Cubic Rb2TeBrF6 from first principles

Rb2TeBrF6 was modelled from Cs2SeBrF6 (Fm-3m; itself made from Cs2SeClF6 by substitution) by replacing Se by Te, then replacing Cs by Rb.

Structure relaxed by r2SCAN in the program VASP. Relaxed separately: PBEsol (ABINIT) and the machine-learned potential SevenNet-0.

Computing times, on virtual CPUs of a shared AMD EPYC server
Method | k-points | One run
r2SCAN (VASP) | 5×5×5 | not given
r2SCAN (GPAW) | 5×5×5 | 8.8 min on 4 CPUs
PBEsol (ABINIT) | 5×5×5 | not given
MS2 (VASP) | 5×5×5 | not given
SevenNet-0 | n/a | under 1 s on 1 CPU
One run is the wall time to compute the 10-atom cell from scratch, at fixed geometry with those k-points, plus any analysis of its bands, orbitals and charges, which differs between methods.

A machine-learned potential finds that this structure, once disturbed, distorts and gains at least 170 meV per atom. The formation energy's elemental references include the Br2 molecule. The density of states is a broadened average over interpolated bands, and can be 20% or more from the value at the Fermi level itself.

Property | r2SCAN | PBEsol | SevenNet-0
Formation energy (eV/atom) | −2.185 | −2.000 | −2.084
Volume per atom (Å³) | 23.89 | 23.86 | 24.30
Density of states at E_F (states/eV per atom) | 0.39 | 0.39 | n/a

It has no band gap in r2SCAN, and the states at the Fermi level are mainly F p and Br p.

At 0 K, SevenNet-0 finds it unstable, with imaginary vibration at the zone centre (down to 87i cm⁻¹).

The crystal is cubic (Fm-3m). Its primitive cell in extended XYZ format, in Å:
10
Lattice="0 4.9246 4.9246 4.9246 0 4.9246 4.9246 4.9246 0" pbc="T T T"
F 7.845 4.925 4.925
F 4.925 2.004 4.925
F 4.925 7.845 4.925
F 4.925 4.925 7.845
F 4.925 4.925 2.004
F 2.004 4.925 4.925
Te 0 0 0
Br 4.925 4.925 4.925
Rb 2.462 2.462 2.462
Rb 7.387 7.387 7.387